Relaxed structures: InGaSe2

In InGaSe2, one Ga atom in 7 was replaced by Zn, Cd or Hg. All runs used one cell of 28 atoms, in which the atoms and the lattice relaxed.

Zn substituting for Ga in InGaSe2 (R3m), 1 in 7, relaxed in PBE+D3(BJ) (GPAW):
{"group": "R3", "cell": {"a": 10.346, "c": 23.886}, "sites": [["Ga", "9b", 0.0457, 0.2387, 0.6097], ["Ga", "9b", 0.1437, 0.7156, 0.9431], ["In", "3a", 0, 0, 0.0463], ["In", "9b", 0.0471, 0.2384, 0.7193], ["In", "9b", 0.1432, 0.7149, 0.0528], ["Se", "3a", 0, 0, 0.2303], ["Se", "3a", 0, 0, 0.4424], ["Se", "9b", 0.0468, 0.2346, 0.1077], ["Se", "9b", 0.0488, 0.2428, 0.8968], ["Se", "9b", 0.1413, 0.7123, 0.2305], ["Se", "9b", 0.1427, 0.7138, 0.4423], ["Zn", "3a", 0, 0, 0.9368]]}

Cd substituting for Ga in InGaSe2 (R3m), 1 in 7, relaxed in PBE+D3(BJ) (GPAW):
{"group": "R3", "cell": {"a": 10.404, "c": 23.986}, "sites": [["Cd", "3a", 0, 0, 0.9381], ["Ga", "9b", 0.0411, 0.2366, 0.6097], ["Ga", "9b", 0.1439, 0.7146, 0.943], ["In", "3a", 0, 0, 0.0525], ["In", "9b", 0.0461, 0.2385, 0.719], ["In", "9b", 0.1426, 0.7143, 0.0524], ["Se", "3a", 0, 0, 0.2312], ["Se", "3a", 0, 0, 0.4413], ["Se", "9b", 0.0484, 0.2395, 0.1086], ["Se", "9b", 0.0521, 0.2569, 0.8944], ["Se", "9b", 0.139, 0.708, 0.2313], ["Se", "9b", 0.142, 0.7125, 0.4413]]}

Hg substituting for Ga in InGaSe2 (R3m), 1 in 7, relaxed in PBE+D3(BJ) (GPAW):
{"group": "R3", "cell": {"a": 10.406, "c": 23.997}, "sites": [["Ga", "9b", 0.0406, 0.2375, 0.6087], ["Ga", "9b", 0.1442, 0.7161, 0.942], ["Hg", "3a", 0, 0, 0.9469], ["In", "3a", 0, 0, 0.0593], ["In", "9b", 0.0457, 0.2381, 0.718], ["In", "9b", 0.1423, 0.7142, 0.0514], ["Se", "3a", 0, 0, 0.2308], ["Se", "3a", 0, 0, 0.4402], ["Se", "9b", 0.0492, 0.2443, 0.1097], ["Se", "9b", 0.0513, 0.2542, 0.894], ["Se", "9b", 0.1385, 0.7073, 0.2309], ["Se", "9b", 0.1416, 0.7118, 0.4404]]}
